Relaxed structures: TaNbW2O8

Biaxial strain was applied to TaNbW2O8 in the (010) plane. Positive strain is tensile. Indices refer to the conventional cell of the ordered crystal (Cmm2). On the tetragonal axes of the simpler crystal in which Nb and Ta aren't told apart, (010) is of the type {110}. The atoms and the rest of the lattice relaxed, so that the only stress is the imposed one.

TaNbW2O8 (Cmm2), -2% biaxial strain in the (010) plane, relaxed in r2SCAN (VASP):
{"group": "Cmm2", "cell": {"a": 6.831, "b": 7.039, "c": 5.576}, "sites": [["Nb", "2a", 0, 0, 0.5178], ["O", "4d", 0.2075, 0, 0.2435], ["O", "4d", 0.2235, 0, 0.755], ["O", "4e", 0, 0.2779, 0.9994], ["O", "4e", 0, 0.294, 0.5038], ["Ta", "2b", 0, 0.5, 0.2353], ["W", "2a", 0, 0, 0.9784], ["W", "2b", 0, 0.5, 0.7652]]}

TaNbW2O8 (Cmm2), -2% biaxial strain in the (010) plane, relaxed in PBEsol (VASP):
{"group": "Cmm2", "cell": {"a": 6.832, "b": 7.041, "c": 5.506}, "sites": [["Nb", "2a", 0, 0, 0.5157], ["O", "4d", 0.2097, 0, 0.2467], ["O", "4d", 0.2224, 0, 0.7624], ["O", "4e", 0, 0.2804, 0.993], ["O", "4e", 0, 0.2889, 0.5014], ["Ta", "2b", 0, 0.5, 0.2393], ["W", "2a", 0, 0, 0.9857], ["W", "2b", 0, 0.5, 0.7524]]}

TaNbW2O8 (Cmm2), -1% biaxial strain in the (010) plane, relaxed in r2SCAN (VASP):
{"group": "Cmm2", "cell": {"a": 6.901, "b": 7.012, "c": 5.633}, "sites": [["Nb", "2a", 0, 0, 0.5182], ["O", "4d", 0.2069, 0, 0.2428], ["O", "4d", 0.2233, 0, 0.7551], ["O", "4e", 0, 0.2782, 0.0002], ["O", "4e", 0, 0.2955, 0.504], ["Ta", "2b", 0, 0.5, 0.2341], ["W", "2a", 0, 0, 0.9771], ["W", "2b", 0, 0.5, 0.7665]]}

TaNbW2O8 (Cmm2), -1% biaxial strain in the (010) plane, relaxed in PBEsol (VASP):
{"group": "Cmm2", "cell": {"a": 6.902, "b": 7.015, "c": 5.562}, "sites": [["Nb", "2a", 0, 0, 0.5165], ["O", "4d", 0.2091, 0, 0.2456], ["O", "4d", 0.2221, 0, 0.7609], ["O", "4e", 0, 0.2802, 0.9932], ["O", "4e", 0, 0.2909, 0.5021], ["Ta", "2b", 0, 0.5, 0.2381], ["W", "2a", 0, 0, 0.9848], ["W", "2b", 0, 0.5, 0.757]]}

TaNbW2O8 (Cmm2), +1% biaxial strain in the (010) plane, relaxed in r2SCAN (VASP) (doubtful: the cells may differ in a second way, such as a distortion that only some of them made, so their differences needn't come from the stated change):
{"group": "Cmm2", "cell": {"a": 6.915, "b": 7.04, "c": 5.746}, "sites": [["Nb", "2a", 0, 0, 0.5132], ["O", "4d", 0.2015, 0.5, 0.5006], ["O", "4d", 0.2226, 0.5, 0.012], ["O", "4e", 0, 0.2098, 0.2408], ["O", "4e", 0, 0.2196, 0.7506], ["Ta", "2b", 0, 0.5, 0.7708], ["W", "2a", 0, 0, 0.9745], ["W", "2b", 0, 0.5, 0.2334]]}

TaNbW2O8 (Cmm2), +1% biaxial strain in the (010) plane, relaxed in PBEsol (VASP) (doubtful: the cells may differ in a second way, such as a distortion that only some of them made, so their differences needn't come from the stated change):
{"group": "Cmm2", "cell": {"a": 6.922, "b": 7.041, "c": 5.674}, "sites": [["Nb", "2a", 0, 0, 0.5093], ["O", "4d", 0.2039, 0.5, 0.4988], ["O", "4d", 0.2217, 0.5, 0.0126], ["O", "4e", 0, 0.2122, 0.2416], ["O", "4e", 0, 0.2185, 0.753], ["Ta", "2b", 0, 0.5, 0.7647], ["W", "2a", 0, 0, 0.9795], ["W", "2b", 0, 0.5, 0.2344]]}

TaNbW2O8 (Cmm2), +2% biaxial strain in the (010) plane, relaxed in r2SCAN (VASP) (doubtful: the cells may differ in a second way, such as a distortion that only some of them made, so their differences needn't come from the stated change):
{"group": "Cmm2", "cell": {"a": 6.88, "b": 7.11, "c": 5.803}, "sites": [["Nb", "2a", 0, 0, 0.5133], ["O", "4d", 0.2, 0.5, 0.5006], ["O", "4d", 0.2221, 0.5, 0.013], ["O", "4e", 0, 0.2092, 0.2407], ["O", "4e", 0, 0.2197, 0.7513], ["Ta", "2b", 0, 0.5, 0.7706], ["W", "2a", 0, 0, 0.9723], ["W", "2b", 0, 0.5, 0.2325]]}

TaNbW2O8 (Cmm2), +2% biaxial strain in the (010) plane, relaxed in PBEsol (VASP) (doubtful: the cells may differ in a second way, such as a distortion that only some of them made, so their differences needn't come from the stated change):
{"group": "Cmm2", "cell": {"a": 6.884, "b": 7.111, "c": 5.73}, "sites": [["Nb", "2a", 0, 0, 0.5106], ["O", "4d", 0.2018, 0.5, 0.499], ["O", "4d", 0.2215, 0.5, 0.014], ["O", "4e", 0, 0.211, 0.2412], ["O", "4e", 0, 0.2189, 0.7524], ["Ta", "2b", 0, 0.5, 0.7663], ["W", "2a", 0, 0, 0.976], ["W", "2b", 0, 0.5, 0.2339]]}

TaNbW2O8 (Cmm2), +2% biaxial strain in the (010) plane, other dimensions held, relaxed in r2SCAN (VASP) (doubtful: the cells may differ in a second way, such as a distortion that only some of them made, so their differences needn't come from the stated change):
{"group": "Cmm2", "cell": {"a": 6.984, "b": 7.11, "c": 5.803}, "sites": [["Nb", "2a", 0, 0, 0.515], ["O", "4d", 0.2004, 0.5, 0.5006], ["O", "4d", 0.2223, 0.5, 0.0105], ["O", "4e", 0, 0.2094, 0.2406], ["O", "4e", 0, 0.2193, 0.7524], ["Ta", "2b", 0, 0.5, 0.7701], ["W", "2a", 0, 0, 0.9747], ["W", "2b", 0, 0.5, 0.2319]]}

TaNbW2O8 (Cmm2), +2% biaxial strain in the (010) plane, other dimensions held, relaxed in PBEsol (VASP) (doubtful: the cells may differ in a second way, such as a distortion that only some of them made, so their differences needn't come from the stated change):
{"group": "Cmm2", "cell": {"a": 6.989, "b": 7.111, "c": 5.73}, "sites": [["Nb", "2a", 0, 0, 0.5112], ["O", "4d", 0.2024, 0.5, 0.4989], ["O", "4d", 0.2215, 0.5, 0.0117], ["O", "4e", 0, 0.2116, 0.2413], ["O", "4e", 0, 0.2182, 0.7539], ["Ta", "2b", 0, 0.5, 0.765], ["W", "2a", 0, 0, 0.9789], ["W", "2b", 0, 0.5, 0.2333]]}
